Crystal record: SrAg2SiTe4 (I222)

The starting structure is a calculated one, made by putting other elements into a structure from the Materials Project or the Crystallography Open Database and relaxing it with the learned potential PET-OMat.

How was it computed?
Our DFT code relaxed the cell in r2SCAN, with our DFT code's soft PAW datasets, plane waves to 500 eV, Gaussian smearing of 0.02 eV. A copy was also relaxed with the hybrid HSE06 (our DFT code) and PBEsol (our DFT code).

Computing times, on virtual CPUs of a shared AMD EPYC server
Method | k-points | One run
r2SCAN (our DFT code) | 5×5×5 | 86 s on 1 CPU
r2SCAN (VASP) | 5×5×5 | not given
PBEsol (our DFT code) | 5×5×5 | 63 s on 1 CPU
TASK (GPAW) | 5×5×5 | not given
MS2 (GPAW) | 5×5×5 | not given
HSE06 (our DFT code) | 3×3×3 | 81 s on 1 CPU
One run is the wall time to compute the 8-atom cell from scratch, at fixed geometry with those k-points, plus any analysis of its bands, orbitals and charges, which differs between methods. Semilocal runs correct the energies, forces and stresses of HSE06 (our DFT code) for a coarse k-mesh, and a single run's time leaves them out.

Spin-orbit coupling is left out of the properties listed below, though the crystal holds Te. The HSE06 k-mesh is coarse, which can put its gap about 0.1 eV off.

Where are the atoms?
data_SrAg2SiTe4
_symmetry_space_group_name_H-M 'I222'
_symmetry_Int_Tables_number 23
_cell_length_a 7.519
_cell_length_b 7.765
_cell_length_c 8.515
_cell_angle_alpha 90
_cell_angle_beta 90
_cell_angle_gamma 90
loop_
_atom_site_label
_atom_site_fract_x
_atom_site_fract_y
_atom_site_fract_z
Si1 0 0.5 0
Sr1 0.5 0 0
Ag1 0 0 0.3233
Te1 0.306 0.1914 0.3328

Sr has 8 Te at 3.52 to 3.61 Å; Si has 4 Te at 2.52 Å.

What is known of its stability?
At 0 K, r2SCAN finds no imaginary vibration at the zone centre, though PBEsol finds a vibration that is very soft or unstable.

What does the calculation predict?
Property | r2SCAN | HSE06 | PBEsol
Band gap (eV) | 0.00 | 0.31 | 0.00
Formation energy (eV/atom) | −0.574 | −0.595 | −0.440
Volume per atom (Å³) | 31.07 | 31.18 | 29.20
Harmonic-mean electron mass (m_e) | n/a | 0.328 | n/a
Harmonic-mean hole mass (m_e) | n/a | 0.25 | n/a

It has no band gap in r2SCAN.